Relaxed structures: WTiMo2Se8

One point defect at a time was put into WTiMo2Se8: Mo-on-Se antisite (site 1 of 4); Mo-on-Se antisite (site 4 of 4); Mo vacancy. The perfect cell has 24 atoms. Its lattice was held, and the atoms relaxed.

WTiMo2Se8 (Imm2), relaxed in rVV10:
{"group": "Imm2", "cell": {"a": 3.382, "b": 26.002, "c": 5.905}, "sites": [["Mo", "4d", 0, 0.25, 0.3334], ["Se", "4d", 0, 0.063, 0.3324], ["Se", "4d", 0, 0.1858, 0.6662], ["Se", "4d", 0, 0.3143, 0.6663], ["Se", "4d", 0, 0.4342, 0.3316], ["Ti", "2a", 0, 0, 0.684], ["W", "2b", 0, 0.5, 0.6559]]}

A neutral Mo-on-Se antisite (site 1 of 4) in WTiMo2Se8 (Imm2), 24-atom cell, relaxed in r2SCAN+rVV10 (doubtful: the cells may differ in a second way, such as a distortion that only some of them made, so their differences needn't come from the stated change):
24
Lattice="-6.6654 0 0 -3.3327 0 5.8203 -1.6663 12.9606 -2.9102" pbc="T T T"
Se -9.196 11.305 -0.512
Se -5.856 11.431 -0.49
Mo -5.016 1.978 -0.013
Se -7.546 4.761 0.432
Se -4.271 4.759 0.425
Se -4.226 8.045 0.45
Se -7.579 8.057 0.454
W -5.893 0.045 1.354
Mo -5.908 6.419 1.423
Mo -2.565 6.381 1.42
W -2.467 0.046 1.454
Ti -9.205 12.911 1.452
Se -7.5 1.696 2.419
Se -4.144 1.742 2.389
Se -10.869 11.279 2.412
Se -7.481 11.375 2.414
Se -9.23 8.055 3.342
Se -9.233 4.758 3.383
Se -5.897 4.783 3.357
Se -5.9 8.073 3.356
Mo -7.565 6.418 4.32
Mo -4.233 6.422 4.329
Ti -4.07 0.05 4.465
Se -5.852 1.74 5.365

A neutral Mo-on-Se antisite (site 1 of 4) in WTiMo2Se8 (Imm2), 24-atom cell, relaxed in rVV10 (doubtful: the cells may differ in a second way, such as a distortion that only some of them made, so their differences needn't come from the stated change):
24
Lattice="-6.7648 0 0 -3.3824 0 5.9051 -1.6912 13.001 -2.9526" pbc="T T T"
Se -9.332 11.294 -0.508
Se -5.934 11.433 -0.487
Mo -5.094 1.953 -0.06
Se -7.67 4.773 0.436
Se -4.344 4.777 0.421
Se -4.3 8.119 0.45
Se -7.7 8.13 0.456
W -5.982 0.032 1.377
Mo -2.613 6.427 1.436
Mo -6.006 6.462 1.438
W -2.492 0.021 1.471
Ti -9.321 12.912 1.495
Se -4.207 1.761 2.414
Se -7.625 1.701 2.496
Se -11.02 11.261 2.459
Se -7.572 11.356 2.456
Se -9.381 4.77 3.426
Se -5.994 4.797 3.399
Se -9.377 8.128 3.388
Se -5.996 8.144 3.399
Mo -7.688 6.462 4.375
Mo -4.304 6.464 4.389
Ti -4.113 0.037 4.548
Se -5.9 1.758 5.447

A neutral Mo-on-Se antisite (site 4 of 4) in WTiMo2Se8 (Imm2), 24-atom cell, relaxed in r2SCAN+rVV10:
24
Lattice="-6.6654 0 0 -3.3327 0 5.8203 -1.6663 12.9606 -2.9102" pbc="T T T"
Mo -4.999 6.419 -1.027
Mo -1.67 6.412 -1.026
Se -4.997 11.21 -0.963
Se -8.33 11.488 -0.949
Se -8.341 4.782 0.925
Se -4.993 4.785 0.923
Se -8.328 8.078 0.904
Se -5.006 8.076 0.91
Ti -4.997 12.883 0.942
W -4.826 0.118 1.049
W -1.836 0.12 1.049
Mo -6.668 6.427 1.891
Mo -3.333 6.445 1.879
Se -6.663 1.71 1.988
Se -9.952 11.356 2.002
Se -6.707 11.357 2.003
Mo -3.332 1.786 2.175
Se -9.998 4.775 3.791
Se -6.669 4.78 3.823
Se -10.004 8.068 3.827
Se -6.663 8.069 3.829
Ti -6.664 0.027 3.965
Se -8.339 1.698 4.872
Se -4.989 1.698 4.871

A neutral Mo-on-Se antisite (site 4 of 4) in WTiMo2Se8 (Imm2), 24-atom cell, relaxed in rVV10:
24
Lattice="-6.7648 0 0 -3.3824 0 5.9051 -1.6912 13.001 -2.9526" pbc="T T T"
Mo -1.696 6.443 -1.031
Mo -5.073 6.45 -1.032
Se -5.071 11.21 -0.982
Se -8.454 11.485 -0.964
Se -8.466 4.782 0.948
Se -5.067 4.786 0.946
Se -8.452 8.139 0.928
Se -5.081 8.136 0.934
Ti -5.072 12.921 0.942
W -4.901 0.109 1.058
W -1.86 0.11 1.058
Mo -6.768 6.458 1.929
Mo -3.383 6.477 1.917
Se -6.762 1.725 2.019
Se -10.108 11.36 2.017
Se -6.801 11.361 2.017
Mo -3.38 1.806 2.172
Se -10.148 4.777 3.857
Se -6.768 4.781 3.888
Se -10.154 8.128 3.893
Se -6.762 8.13 3.894
Ti -6.763 0.007 4.015
Se -8.46 1.714 4.934
Se -5.065 1.715 4.934

A neutral Mo vacancy in WTiMo2Se8 (Imm2), 24-atom cell, relaxed in r2SCAN+rVV10:
23
Lattice="-6.6654 0 0 -3.3327 0 5.8203 -1.6663 12.9606 -2.9102" pbc="T T T"
Se -6.726 8.26 -1.478
Mo -1.712 6.387 -0.999
Se -8.348 11.386 -0.982
Se -5 11.363 -0.966
Mo -5.051 6.451 -0.862
Se -7.988 8.241 0.7
Se -5.289 4.603 0.798
W -4.991 0.018 0.908
W -1.689 0.023 0.903
Se -1.848 4.989 0.968
Se -4.669 7.823 1.157
Mo -6.598 6.454 1.848
Se -6.671 1.614 1.936
Se -3.339 1.629 1.943
Se -9.998 11.28 1.944
Se -6.663 11.286 1.942
Se -3.417 5.018 3.684
Se -6.769 4.82 3.816
Se -6.736 8.05 3.836
Ti -6.663 0.007 3.996
Ti -3.334 0.009 3.992
Se -8.333 1.689 4.843
Se -4.999 1.708 4.844

A neutral Mo vacancy in WTiMo2Se8 (Imm2), 24-atom cell, relaxed in rVV10:
23
Lattice="-6.7648 0 0 -3.3824 0 5.9051 -1.6912 13.001 -2.9526" pbc="T T T"
Se -6.816 8.301 -1.549
Mo -1.737 6.414 -1.013
Se -8.47 11.4 -0.997
Se -5.069 11.363 -0.971
Mo -5.134 6.487 -0.88
Se -5.377 4.6 0.806
Se -8.151 8.276 0.751
W -5.048 0.012 0.925
W -1.723 0.022 0.921
Se -1.868 4.975 0.981
Se -4.748 7.885 1.172
Mo -6.705 6.493 1.879
Se -6.765 1.632 1.966
Se -3.384 1.662 1.98
Se -10.143 11.288 1.971
Se -6.757 11.296 1.97
Se -3.47 5.008 3.735
Se -6.871 4.825 3.874
Se -6.829 8.114 3.9
Ti -3.378 0.003 4.042
Ti -6.756 -0.001 4.053
Se -8.451 1.708 4.911
Se -5.07 1.73 4.911
